Relaxed structures: IrAl2

In IrAl2, every Ir atom was replaced by Ni or Pd. Each began in the structure of IrAl2, and the atoms and the lattice relaxed within its symmetry.

IrAl2 (P-62m), relaxed in AM05 (VASP):
{"group": "P-62m", "cell": {"a": 7.102, "c": 2.956}, "sites": [["Al", "3f", 0, 0.6258, 0], ["Al", "3g", 0, 0.2855, 0.5], ["Ir", "1a", 0, 0, 0], ["Ir", "2d", "1/3", "2/3", 0.5]]}

IrAl2 (P-62m), relaxed in MS-B86bl (VASP):
{"group": "P-62m", "cell": {"a": 7.133, "c": 2.969}, "sites": [["Al", "3f", 0, 0.6252, 0], ["Al", "3g", 0, 0.285, 0.5], ["Ir", "1a", 0, 0, 0], ["Ir", "2d", "1/3", "2/3", 0.5]]}

IrAl2 (P-62m), relaxed in LAK (VASP):
{"group": "P-62m", "cell": {"a": 7.111, "c": 2.988}, "sites": [["Al", "3f", 0, 0.6266, 0], ["Al", "3g", 0, 0.2849, 0.5], ["Ir", "1a", 0, 0, 0], ["Ir", "2d", "1/3", "2/3", 0.5]]}

IrAl2 (P-62m), relaxed in HSE03 (our DFT code):
{"group": "P-62m", "cell": {"a": 7.095, "c": 2.972}, "sites": [["Al", "3f", 0, 0.6257, 0], ["Al", "3g", 0, 0.2842, 0.5], ["Ir", "1a", 0, 0, 0], ["Ir", "2d", "1/3", "2/3", 0.5]]}

IrAl2 (P-62m), relaxed in HSE06 (our DFT code):
{"group": "P-62m", "cell": {"a": 7.092, "c": 2.97}, "sites": [["Al", "3f", 0, 0.6258, 0], ["Al", "3g", 0, 0.2841, 0.5], ["Ir", "1a", 0, 0, 0], ["Ir", "2d", "1/3", "2/3", 0.5]]}

IrAl2 (P-62m), relaxed in LDA (SIESTA):
{"group": "P-62m", "cell": {"a": 7.064, "c": 2.944}, "sites": [["Al", "3f", 0, 0.6258, 0], ["Al", "3g", 0, 0.2854, 0.5], ["Ir", "1a", 0, 0, 0], ["Ir", "2d", "1/3", "2/3", 0.5]]}

NiAl2 (P-62m), relaxed in r2SCAN (our DFT code):
{"group": "P-62m", "cell": {"a": 6.887, "c": 2.871}, "sites": [["Al", "3f", 0, 0.6214, 0], ["Al", "3g", 0, 0.2783, 0.5], ["Ni", "1a", 0, 0, 0], ["Ni", "2d", "1/3", "2/3", 0.5]]}

NiAl2 (P-62m), relaxed in PBEsol (our DFT code):
{"group": "P-62m", "cell": {"a": 6.864, "c": 2.904}, "sites": [["Al", "3f", 0, 0.6203, 0], ["Al", "3g", 0, 0.2773, 0.5], ["Ni", "1a", 0, 0, 0], ["Ni", "2d", "1/3", "2/3", 0.5]]}

NiAl2 (P-62m), relaxed in AM05 (VASP):
{"group": "P-62m", "cell": {"a": 6.88, "c": 2.883}, "sites": [["Al", "3f", 0, 0.6206, 0], ["Al", "3g", 0, 0.278, 0.5], ["Ni", "1a", 0, 0, 0], ["Ni", "2d", "1/3", "2/3", 0.5]]}

NiAl2 (P-62m), relaxed in MS-B86bl (VASP):
{"group": "P-62m", "cell": {"a": 6.894, "c": 2.924}, "sites": [["Al", "3f", 0, 0.6187, 0], ["Al", "3g", 0, 0.276, 0.5], ["Ni", "1a", 0, 0, 0], ["Ni", "2d", "1/3", "2/3", 0.5]]}

NiAl2 (P-62m), relaxed in LAK (VASP):
{"group": "P-62m", "cell": {"a": 6.956, "c": 2.859}, "sites": [["Al", "3f", 0, 0.6235, 0], ["Al", "3g", 0, 0.2807, 0.5], ["Ni", "1a", 0, 0, 0], ["Ni", "2d", "1/3", "2/3", 0.5]]}

NiAl2 (P-62m), relaxed in HSE03 (our DFT code):
{"group": "P-62m", "cell": {"a": 6.863, "c": 2.925}, "sites": [["Al", "3f", 0, 0.6197, 0], ["Al", "3g", 0, 0.2748, 0.5], ["Ni", "1a", 0, 0, 0], ["Ni", "2d", "1/3", "2/3", 0.5]]}

NiAl2 (P-62m), relaxed in HSE06 (our DFT code):
{"group": "P-62m", "cell": {"a": 6.872, "c": 2.907}, "sites": [["Al", "3f", 0, 0.62, 0], ["Al", "3g", 0, 0.2751, 0.5], ["Ni", "1a", 0, 0, 0], ["Ni", "2d", "1/3", "2/3", 0.5]]}

NiAl2 (P-62m), relaxed in LDA (SIESTA):
{"group": "P-62m", "cell": {"a": 6.797, "c": 2.871}, "sites": [["Al", "3f", 0, 0.62, 0], ["Al", "3g", 0, 0.2772, 0.5], ["Ni", "1a", 0, 0, 0], ["Ni", "2d", "1/3", "2/3", 0.5]]}

PdAl2 (P-62m), relaxed in AM05 (VASP):
{"group": "P-62m", "cell": {"a": 7.205, "c": 2.978}, "sites": [["Al", "3f", 0, 0.627, 0], ["Al", "3g", 0, 0.2852, 0.5], ["Pd", "1a", 0, 0, 0], ["Pd", "2d", "1/3", "2/3", 0.5]]}

PdAl2 (P-62m), relaxed in MS-B86bl (VASP):
{"group": "P-62m", "cell": {"a": 7.219, "c": 3.025}, "sites": [["Al", "3f", 0, 0.6252, 0], ["Al", "3g", 0, 0.2832, 0.5], ["Pd", "1a", 0, 0, 0], ["Pd", "2d", "1/3", "2/3", 0.5]]}

PdAl2 (P-62m), relaxed in LAK (VASP):
{"group": "P-62m", "cell": {"a": 7.312, "c": 2.979}, "sites": [["Al", "3f", 0, 0.6306, 0], ["Al", "3g", 0, 0.2883, 0.5], ["Pd", "1a", 0, 0, 0], ["Pd", "2d", "1/3", "2/3", 0.5]]}

PdAl2 (P-62m), relaxed in HSE03 (our DFT code):
{"group": "P-62m", "cell": {"a": 7.214, "c": 3.016}, "sites": [["Al", "3f", 0, 0.6273, 0], ["Al", "3g", 0, 0.2834, 0.5], ["Pd", "1a", 0, 0, 0], ["Pd", "2d", "1/3", "2/3", 0.5]]}

PdAl2 (P-62m), relaxed in HSE06 (our DFT code):
{"group": "P-62m", "cell": {"a": 7.215, "c": 3.007}, "sites": [["Al", "3f", 0, 0.6275, 0], ["Al", "3g", 0, 0.2836, 0.5], ["Pd", "1a", 0, 0, 0], ["Pd", "2d", "1/3", "2/3", 0.5]]}

PdAl2 (P-62m), relaxed in LDA (SIESTA):
{"group": "P-62m", "cell": {"a": 7.145, "c": 2.977}, "sites": [["Al", "3f", 0, 0.6266, 0], ["Al", "3g", 0, 0.2843, 0.5], ["Pd", "1a", 0, 0, 0], ["Pd", "2d", "1/3", "2/3", 0.5]]}

NiAl2 (P-62m), held on the lattice of IrAl2, relaxed in r2SCAN (our DFT code):
{"group": "P-62m", "cell": {"a": 7.104, "c": 2.973}, "sites": [["Al", "3f", 0, 0.6213, 0], ["Al", "3g", 0, 0.2761, 0.5], ["Ni", "1a", 0, 0, 0], ["Ni", "2d", "1/3", "2/3", 0.5]]}

NiAl2 (P-62m), held on the lattice of IrAl2, relaxed in PBEsol (our DFT code):
{"group": "P-62m", "cell": {"a": 7.1, "c": 2.968}, "sites": [["Al", "3f", 0, 0.6202, 0], ["Al", "3g", 0, 0.2756, 0.5], ["Ni", "1a", 0, 0, 0], ["Ni", "2d", "1/3", "2/3", 0.5]]}

NiAl2 (P-62m), held on the lattice of IrAl2, relaxed in AM05 (VASP):
{"group": "P-62m", "cell": {"a": 7.102, "c": 2.956}, "sites": [["Al", "3f", 0, 0.6204, 0], ["Al", "3g", 0, 0.2763, 0.5], ["Ni", "1a", 0, 0, 0], ["Ni", "2d", "1/3", "2/3", 0.5]]}

NiAl2 (P-62m), held on the lattice of IrAl2, relaxed in MS-B86bl (VASP):
{"group": "P-62m", "cell": {"a": 7.133, "c": 2.968}, "sites": [["Al", "3f", 0, 0.6184, 0], ["Al", "3g", 0, 0.2746, 0.5], ["Ni", "1a", 0, 0, 0], ["Ni", "2d", "1/3", "2/3", 0.5]]}

NiAl2 (P-62m), held on the lattice of IrAl2, relaxed in LAK (VASP):
{"group": "P-62m", "cell": {"a": 7.111, "c": 2.988}, "sites": [["Al", "3f", 0, 0.6234, 0], ["Al", "3g", 0, 0.2782, 0.5], ["Ni", "1a", 0, 0, 0], ["Ni", "2d", "1/3", "2/3", 0.5]]}

NiAl2 (P-62m), held on the lattice of IrAl2, relaxed in HSE03 (our DFT code):
{"group": "P-62m", "cell": {"a": 7.095, "c": 2.972}, "sites": [["Al", "3f", 0, 0.62, 0], ["Al", "3g", 0, 0.2737, 0.5], ["Ni", "1a", 0, 0, 0], ["Ni", "2d", "1/3", "2/3", 0.5]]}

NiAl2 (P-62m), held on the lattice of IrAl2, relaxed in HSE06 (our DFT code):
{"group": "P-62m", "cell": {"a": 7.091, "c": 2.97}, "sites": [["Al", "3f", 0, 0.6201, 0], ["Al", "3g", 0, 0.2735, 0.5], ["Ni", "1a", 0, 0, 0], ["Ni", "2d", "1/3", "2/3", 0.5]]}

NiAl2 (P-62m), held on the lattice of IrAl2, relaxed in LDA (SIESTA):
{"group": "P-62m", "cell": {"a": 7.064, "c": 2.944}, "sites": [["Al", "3f", 0, 0.6199, 0], ["Al", "3g", 0, 0.2754, 0.5], ["Ni", "1a", 0, 0, 0], ["Ni", "2d", "1/3", "2/3", 0.5]]}
